Relaxed structures: Na3CrO4

In Na3CrO4, every Cr atom was replaced by Mo or W. Each began in the structure of Na3CrO4, and the atoms and the lattice relaxed within its symmetry.

Na3CrO4 (I-42m), spin-polarized, relaxed in r2SCAN (VASP):
{"group": "I-42m", "cell": {"a": 5.043, "c": 9.168}, "sites": [["Cr", "2b", 0, 0, 0.5], ["Na", "2a", 0, 0, 0], ["Na", "4d", 0, 0.5, 0.25], ["O", "8i", 0.2008, 0.2008, 0.6033]]}

Na3CrO4 (I-42m), spin-polarized, relaxed in PBEsol (VASP):
{"group": "I-42m", "cell": {"a": 5.023, "c": 9.329}, "sites": [["Cr", "2b", 0, 0, 0.5], ["Na", "2a", 0, 0, 0], ["Na", "4d", 0, 0.5, 0.25], ["O", "8i", 0.1982, 0.1982, 0.6033]]}

Na3MoO4 (I-42m), spin-polarized, relaxed in r2SCAN (VASP):
{"group": "I-42m", "cell": {"a": 5.502, "c": 7.753}, "sites": [["Mo", "2b", 0, 0, 0.5], ["Na", "2a", 0, 0, 0], ["Na", "4d", 0, 0.5, 0.25], ["O", "8i", 0.2124, 0.2124, 0.6033]]}

Na3WO4 (I-42m), relaxed in r2SCAN (VASP):
{"group": "I-42m", "cell": {"a": 5.523, "c": 7.822}, "sites": [["Na", "2a", 0, 0, 0], ["Na", "4d", 0, 0.5, 0.25], ["O", "8i", 0.2135, 0.2135, 0.5998], ["W", "2b", 0, 0, 0.5]]}

Na3MoO4 (I-42m), held on the lattice of Na3CrO4, spin-polarized, relaxed in r2SCAN (VASP):
{"group": "I-42m", "cell": {"a": 5.043, "c": 9.168}, "sites": [["Mo", "2b", 0, 0, 0.5], ["Na", "2a", 0, 0, 0], ["Na", "4d", 0, 0.5, 0.25], ["O", "8i", 0.2205, 0.2205, 0.6025]]}

Na3MoO4 (I-42m), held on the lattice of Na3CrO4, spin-polarized, relaxed in PBEsol (VASP):
{"group": "I-42m", "cell": {"a": 5.023, "c": 9.329}, "sites": [["Mo", "2b", 0, 0, 0.5], ["Na", "2a", 0, 0, 0], ["Na", "4d", 0, 0.5, 0.25], ["O", "8i", 0.2197, 0.2197, 0.6011]]}
